EuPt (Cmcm)

EuPt was derived from EuPd (Cmcm) by replacing Pd by Pt.

We optimised the atoms and lattice with plane-wave PBEsol in VASP, keeping the symmetry. We then ran PBEsol+SOC (VASP) on the result. For comparison we relaxed it with the machine-learned potential PET-OMat-S.

Computing times, on virtual CPUs of a shared Intel Xeon server
Method | k-points | One run
PBEsol (VASP) | 10×10×8 | 2.9 min on 12 CPUs
PBEsol+SOC (VASP) | 10×10×8 | 24 min on 16 CPUs
r2SCAN (VASP) | 10×10×8 | 17 min on 12 CPUs
PET-OMat-S | n/a | under 1 s on 1 CPU
One run is the wall time to compute the 4-atom cell from scratch, at fixed geometry with those k-points, plus any analysis of its bands, orbitals and charges, which differs between methods.

PBEsol: Without U the 4f levels lie too near the Fermi level. PBEsol+SOC: Without U the 4f levels lie too near the Fermi level; the spins' axis needn't be the easy one; such a functional's orbital moments tend to be too small, by 30 to 50% in metallic Fe and Co and several times over in CoO; the orbital moments and any gap depend on which of an open shell's states the run finds, which needn't be the lowest. Bulk EuPt was computed with parallel spins. At its relaxed geometry under PBEsol, one antiparallel start ends about 25 meV per magnetic atom higher, and no other order was tried.

data_EuPt
_symmetry_space_group_name_H-M 'Cmcm'
_symmetry_Int_Tables_number 63
_cell_length_a 3.932
_cell_length_b 10.813
_cell_length_c 4.336
_cell_angle_alpha 90
_cell_angle_beta 90
_cell_angle_gamma 90
loop_
_atom_site_label
_atom_site_fract_x
_atom_site_fract_y
_atom_site_fract_z
Pt1 0 0.5822 0.25
Eu1 0 0.1405 0.75

At 0 K, PET-OMat-S finds no imaginary vibration in a supercell of 64 atoms.

Method | Formation energy (eV/atom) | Spin moment per atom (μB) | Volume per atom (Å³) | Bulk modulus (GPa)
PBEsol | −0.959 | 3.40 | 23.05 | n/a
PBEsol+SOC | n/a | 3.38 | n/a | n/a
PET-OMat-S | −0.973 | n/a | 24.72 | 66

It has no band gap in PBEsol, and the states at the Fermi level are mainly Eu f.